Relaxed structures: MgLaZn2In

In MgLaZn2In, every In atom was replaced by Ga or Cd. Each began in the structure of MgLaZn2In, and the atoms and the lattice relaxed within its symmetry.

MgLaZn2In (I-4m2), relaxed in WC (Quantum ESPRESSO):
{"group": "I-4m2", "cell": {"a": 4.38, "c": 11.359}, "sites": [["In", "2d", 0, 0.5, 0.75], ["La", "2a", 0, 0, 0], ["Mg", "2c", 0, 0.5, 0.25], ["Zn", "4e", 0, 0, 0.394]]}

MgLaZn2In (I-4m2), relaxed in LDA (CP2K):
{"group": "I-4m2", "cell": {"a": 4.355, "c": 11.247}, "sites": [["In", "2d", 0, 0.5, 0.75], ["La", "2a", 0, 0, 0], ["Mg", "2c", 0, 0.5, 0.25], ["Zn", "4e", 0, 0, 0.3939]]}

MgLaZn2Ga (I-4m2), relaxed in PBEsol (our DFT code):
{"group": "I-4m2", "cell": {"a": 4.293, "c": 11.015}, "sites": [["Ga", "2d", 0, 0.5, 0.75], ["La", "2a", 0, 0, 0], ["Mg", "2c", 0, 0.5, 0.25], ["Zn", "4e", 0, 0, 0.3892]]}

MgLaZn2Ga (I-4m2), relaxed in WC (Quantum ESPRESSO):
{"group": "I-4m2", "cell": {"a": 4.289, "c": 11.014}, "sites": [["Ga", "2d", 0, 0.5, 0.75], ["La", "2a", 0, 0, 0], ["Mg", "2c", 0, 0.5, 0.25], ["Zn", "4e", 0, 0, 0.3892]]}

MgLaZn2Ga (I-4m2), relaxed in TM (VASP):
{"group": "I-4m2", "cell": {"a": 4.286, "c": 10.99}, "sites": [["Ga", "2d", 0, 0.5, 0.75], ["La", "2a", 0, 0, 0], ["Mg", "2c", 0, 0.5, 0.25], ["Zn", "4e", 0, 0, 0.3891]]}

MgLaZn2Ga (I-4m2), relaxed in LDA (CP2K):
{"group": "I-4m2", "cell": {"a": 4.269, "c": 10.887}, "sites": [["Ga", "2d", 0, 0.5, 0.75], ["La", "2a", 0, 0, 0], ["Mg", "2c", 0, 0.5, 0.25], ["Zn", "4e", 0, 0, 0.3891]]}

MgLaZn2Cd (I-4m2), relaxed in PBEsol (our DFT code):
{"group": "I-4m2", "cell": {"a": 4.273, "c": 11.885}, "sites": [["Cd", "2d", 0, 0.5, 0.75], ["La", "2a", 0, 0, 0], ["Mg", "2c", 0, 0.5, 0.25], ["Zn", "4e", 0, 0, 0.3961]]}

MgLaZn2Cd (I-4m2), relaxed in TM (VASP):
{"group": "I-4m2", "cell": {"a": 4.282, "c": 11.846}, "sites": [["Cd", "2d", 0, 0.5, 0.75], ["La", "2a", 0, 0, 0], ["Mg", "2c", 0, 0.5, 0.25], ["Zn", "4e", 0, 0, 0.3945]]}

MgLaZn2Cd (I-4m2), relaxed in LDA (CP2K):
{"group": "I-4m2", "cell": {"a": 4.258, "c": 11.683}, "sites": [["Cd", "2d", 0, 0.5, 0.75], ["La", "2a", 0, 0, 0], ["Mg", "2c", 0, 0.5, 0.25], ["Zn", "4e", 0, 0, 0.3959]]}

MgLaZn2Cd (I-4m2), held on the lattice of MgLaZn2In, relaxed in r2SCAN (our DFT code):
{"group": "I-4m2", "cell": {"a": 4.433, "c": 11.445}, "sites": [["Cd", "2d", 0, 0.5, 0.75], ["La", "2a", 0, 0, 0], ["Mg", "2c", 0, 0.5, 0.25], ["Zn", "4e", 0, 0, 0.3934]]}

MgLaZn2Cd (I-4m2), held on the lattice of MgLaZn2In, relaxed in PBEsol (our DFT code):
{"group": "I-4m2", "cell": {"a": 4.384, "c": 11.364}, "sites": [["Cd", "2d", 0, 0.5, 0.75], ["La", "2a", 0, 0, 0], ["Mg", "2c", 0, 0.5, 0.25], ["Zn", "4e", 0, 0, 0.3937]]}

MgLaZn2Cd (I-4m2), held on the lattice of MgLaZn2In, relaxed in LDA (CP2K):
{"group": "I-4m2", "cell": {"a": 4.355, "c": 11.247}, "sites": [["Cd", "2d", 0, 0.5, 0.75], ["La", "2a", 0, 0, 0], ["Mg", "2c", 0, 0.5, 0.25], ["Zn", "4e", 0, 0, 0.3938]]}
